Relaxed structures: La2CrO6

In La2CrO6, one O atom in 24 (site 3 of 3) was replaced by S or Cl. All runs used one cell of 36 atoms, in which the atoms and the lattice relaxed.

S substituting for O (site 3 of 3) in La2CrO6 (C2/c), 1 in 24, relaxed in HSE06:
36
Lattice="7.3689 2.3042 -0.0987 0.1186 8.8289 -0.0484 -2.7325 -4.4926 8.3516" pbc="T T T"
La 2.367 4.501 0.599
La 2.331 8.883 0.603
O 7.15 7.754 0.709
O -0.254 1.023 0.84
O 3.224 2.274 0.906
O 3.357 6.741 0.869
O 5.643 5.356 1.57
O 5.486 9.594 1.685
Cr -0.588 1.993 2.111
Cr -0.563 6.382 2.099
O 0.696 7.323 2.415
O 0.74 2.765 2.621
O 3.089 4.471 2.773
O 2.656 0.167 2.982
La 3.953 6.682 3.11
O 6.235 3.361 3.225
La 3.683 2.296 3.349
O -0.9 5.394 3.358
La 0.973 0.104 4.803
O 5.523 5.679 4.835
O -1.286 -1.016 5.122
La 0.618 4.072 5.081
S 2.058 6.372 5.095
O 1.96 2.162 5.184
O 3.989 -0.198 5.504
O 4.226 3.525 5.779
Cr 5.298 4.668 6.109
Cr -1.996 -1.983 6.222
O -0.599 1.737 6.5
O -0.894 5.602 6.57
O 1.436 -0.088 7.345
O 1.412 4.23 7.331
O 4.854 5.536 7.411
O -2.322 -1.106 7.566
La 2.466 2.108 7.593
La 2.319 -2.314 7.859

S substituting for O (site 3 of 3) in La2CrO6 (C2/c), 1 in 24, relaxed in PBEsol:
36
Lattice="7.2606 2.2677 -0.0967 0.0849 8.7909 -0.0527 -2.6768 -4.4682 8.2468" pbc="T T T"
La 2.3 4.462 0.616
La 2.262 8.833 0.586
O 7.011 3.289 0.702
O 7.045 7.692 0.664
O 3.172 2.259 0.901
O 3.275 6.699 0.85
O 5.52 5.34 1.537
O 5.347 9.546 1.651
Cr -0.57 2.019 2.071
Cr -0.572 6.371 2.062
O 0.697 7.332 2.391
O 0.777 2.823 2.55
O 3.057 4.452 2.773
O 2.643 0.154 2.959
La 3.882 6.679 3.086
O 6.168 3.358 3.231
La 3.673 2.272 3.326
O -0.899 5.368 3.336
La 0.935 0.088 4.746
O 5.406 5.645 4.766
O -1.346 -1.021 4.986
La 0.587 4.008 4.984
S 1.944 6.322 4.997
O 1.956 2.126 5.099
O 3.866 -0.329 5.462
O 4.148 3.44 5.742
Cr 5.268 0.256 6.04
Cr 5.217 4.619 6.054
O -0.53 1.757 6.409
O -0.867 5.56 6.475
O 1.398 -0.108 7.232
O 1.402 4.211 7.228
O 4.779 5.494 7.376
O -2.313 -1.116 7.49
La 2.438 2.091 7.494
La 2.305 -2.309 7.737

S substituting for O (site 3 of 3) in La2CrO6 (C2/c), 1 in 24, relaxed in r2SCAN:
36
Lattice="7.3271 2.2884 -0.0843 0.0868 8.868 -0.04 -2.6907 -4.4956 8.3053" pbc="T T T"
La 2.327 4.502 0.639
La 2.294 8.911 0.612
O 7.076 3.33 0.725
O 7.115 7.766 0.703
O 3.215 2.281 0.919
O 3.313 6.761 0.889
O 5.578 5.369 1.566
O 5.402 9.6 1.675
Cr -0.579 2.031 2.083
Cr -0.576 6.426 2.081
O 0.677 7.405 2.398
O 0.763 2.832 2.566
O 3.065 4.482 2.827
O 2.667 0.16 2.993
La 3.927 6.73 3.131
O 6.226 3.383 3.245
La 3.712 2.288 3.367
O -0.897 5.428 3.356
La 0.943 0.105 4.783
O 5.489 5.679 4.826
O -1.365 -1.023 5.027
La 0.634 4.071 5.019
O 1.97 2.152 5.147
S 1.979 6.408 5.059
O 3.928 -0.304 5.543
O 4.181 3.515 5.802
Cr 5.332 0.28 6.104
Cr 5.275 4.667 6.117
O -0.564 1.742 6.481
O -0.868 5.644 6.532
O 1.426 -0.089 7.306
O 1.417 4.248 7.288
O 4.844 5.558 7.427
O -2.303 -1.107 7.538
La 2.469 2.122 7.559
La 2.341 -2.303 7.803

S substituting for O (site 3 of 3) in La2CrO6 (C2/c), 1 in 24, relaxed in r2SCAN+rVV10:
36
Lattice="7.2691 2.2695 -0.06 0.0654 8.8612 -0.0285 -2.6375 -4.4758 8.2212" pbc="T T T"
La 2.27 8.902 0.623
O 7.017 3.316 0.724
La 2.294 4.492 0.667
O -0.202 5.479 0.768
O 3.197 2.284 0.934
O 3.272 6.751 0.908
O 5.506 5.345 1.572
O 5.321 9.555 1.667
Cr -0.583 2.034 2.056
Cr -0.582 6.432 2.054
O 0.648 7.44 2.367
O 0.758 2.838 2.53
O 2.997 4.476 2.877
O 2.667 0.151 2.995
La 3.894 6.74 3.143
O 6.175 3.364 3.246
O -0.883 5.433 3.332
La 3.714 2.276 3.361
La 0.921 0.122 4.746
O 5.472 5.665 4.795
O -1.39 -1.034 4.948
La 0.677 4.069 4.939
S 1.914 6.436 5.011
O 1.991 2.143 5.106
O 3.905 -0.387 5.565
O 4.161 3.512 5.782
Cr 5.305 0.248 6.079
Cr 5.258 4.662 6.092
O -0.526 1.752 6.436
O -0.824 5.655 6.484
O 1.426 -0.077 7.241
O 1.439 4.256 7.221
O 4.827 5.565 7.393
O -2.263 -1.102 7.479
La 2.475 2.132 7.502
La 2.361 -2.277 7.717

Cl substituting for O (site 3 of 3) in La2CrO6 (C2/c), 1 in 24, spin-polarized, relaxed in HSE06:
36
Lattice="7.1911 2.2318 -0.0141 -0.0155 8.9791 -0.0009 -2.5329 -4.4855 8.1754" pbc="T T T"
La 2.203 9.019 0.681
O 6.934 3.234 0.772
La 2.211 4.458 0.766
O -0.187 5.577 0.779
O 3.265 2.334 1.035
O 3.135 6.811 0.957
O 5.33 5.362 1.586
O 5.227 9.561 1.652
Cr -0.634 2.068 2.028
Cr -0.606 6.519 2.038
O 0.583 7.54 2.392
O 0.697 2.954 2.516
O 2.688 0.135 3.047
O 2.792 4.571 3.077
La 3.856 6.737 3.124
O 6.105 3.306 3.308
O -0.907 5.526 3.3
La 3.751 2.267 3.4
La 0.847 0.219 4.665
La 0.785 4.084 4.803
O 5.454 5.741 4.813
O -1.461 -1.109 4.909
Cl 1.771 6.617 5.017
O 2.004 2.142 5.093
O 3.962 -0.649 5.767
O 4.136 3.62 5.778
Cr 5.25 4.727 6.089
Cr -1.903 -2.055 6.172
O -0.483 1.832 6.362
O -0.711 -3.077 6.564
O 1.377 -0.096 7.192
O 1.436 4.323 7.158
O -2.23 -1.063 7.434
O 4.824 5.623 7.372
La 2.411 2.163 7.524
La 2.464 -2.197 7.73

Cl substituting for O (site 3 of 3) in La2CrO6 (C2/c), 1 in 24, spin-polarized, relaxed in PBEsol:
36
Lattice="7.2088 2.2127 -0.1032 0.0199 8.7865 -0.0651 -2.6366 -4.4579 8.2085" pbc="T T T"
La 2.254 4.439 0.624
La 2.183 8.823 0.593
O -0.194 5.414 0.748
O -0.25 0.999 0.796
O 3.211 6.7 0.827
O 3.198 2.264 0.924
O 5.424 5.308 1.476
O 5.244 9.432 1.597
Cr -0.585 2.054 2.039
Cr -0.591 6.365 2.041
O 0.64 7.383 2.39
O 0.76 2.91 2.493
O 2.995 4.497 2.796
O 2.651 0.144 2.99
La 3.882 6.679 3.03
O -1.072 1.135 3.347
La 3.669 2.289 3.33
O -0.903 5.338 3.314
La 0.858 0.11 4.691
O 5.27 5.619 4.754
O -1.448 -1.07 4.905
La 0.47 3.895 4.929
Cl 1.822 6.281 4.909
O 1.91 2.094 5.038
O 3.856 -0.59 5.521
O 4.079 3.346 5.739
Cr 5.225 0.145 6.008
Cr 5.135 4.557 6.039
O -0.509 1.79 6.328
O -0.816 5.601 6.44
O 1.36 -0.164 7.116
O 1.388 4.229 7.134
O -2.315 -1.142 7.437
La 2.411 2.093 7.443
O 4.709 5.449 7.363
La 2.339 -2.313 7.719

Cl substituting for O (site 3 of 3) in La2CrO6 (C2/c), 1 in 24, spin-polarized, relaxed in r2SCAN:
36
Lattice="7.194 2.2149 -0.0105 -0.0375 8.9818 -0.008 -2.5189 -4.4871 8.1548" pbc="T T T"
La 2.174 9.021 0.679
O 6.934 3.213 0.763
La 2.208 4.467 0.763
O -0.187 5.577 0.754
O 3.261 2.328 1.026
O 3.12 6.819 0.956
O 5.318 5.369 1.578
O 5.176 9.52 1.649
Cr 6.554 4.298 2.001
Cr -0.621 6.527 2.024
O 0.556 7.589 2.37
O 0.712 2.972 2.487
O 2.697 0.128 3.052
O 2.805 4.572 3.075
La 3.854 6.77 3.133
O 6.104 3.314 3.321
O -0.895 5.52 3.302
La 3.763 2.274 3.397
La 0.841 0.216 4.66
La 0.759 4.07 4.789
O 5.424 5.715 4.801
O -1.457 -1.126 4.88
Cl 1.716 6.61 4.968
O 2.012 2.142 5.078
O 3.962 -0.718 5.73
O 4.153 3.544 5.793
Cr -1.9 -2.09 6.146
Cr 5.25 4.698 6.093
O -0.448 1.863 6.369
O -0.693 -3.121 6.539
O 1.464 4.345 7.135
O 1.386 -0.1 7.153
O -2.234 -1.098 7.422
O 4.802 5.602 7.381
La 2.435 2.169 7.502
La 2.474 -2.226 7.687

Cl substituting for O (site 3 of 3) in La2CrO6 (C2/c), 1 in 24, spin-polarized, relaxed in r2SCAN+rVV10:
36
Lattice="7.1571 2.1893 -0.004 -0.0581 8.9459 -0.0111 -2.4891 -4.4662 8.1022" pbc="T T T"
O -0.183 5.552 0.737
La 2.14 8.982 0.675
O 6.891 3.176 0.76
La 2.194 4.446 0.763
O 3.244 2.309 1.023
O 3.081 6.79 0.952
O 5.27 5.339 1.571
O 5.107 9.43 1.638
Cr 6.508 4.27 1.982
Cr -0.634 6.499 2.003
O 0.518 7.588 2.345
O 0.711 2.964 2.453
O 2.691 0.114 3.047
O 2.779 4.549 3.082
La 3.822 6.764 3.131
O 6.071 3.302 3.32
O -0.887 5.492 3.285
La 3.758 2.259 3.383
La 0.831 0.22 4.638
La 0.755 4.043 4.745
O -1.448 -1.136 4.838
O 5.376 5.68 4.772
Cl 1.657 6.587 4.913
O 2.026 2.131 5.048
O 3.946 -0.766 5.695
O 4.17 3.48 5.778
Cr -1.885 -2.099 6.107
Cr 5.232 4.667 6.067
O -0.407 1.906 6.331
O -0.672 -3.122 6.5
O 1.379 -0.099 7.094
O 1.484 4.349 7.085
O -2.224 -1.108 7.381
O 4.767 5.563 7.353
La 2.435 2.164 7.456
La 2.473 -2.243 7.617
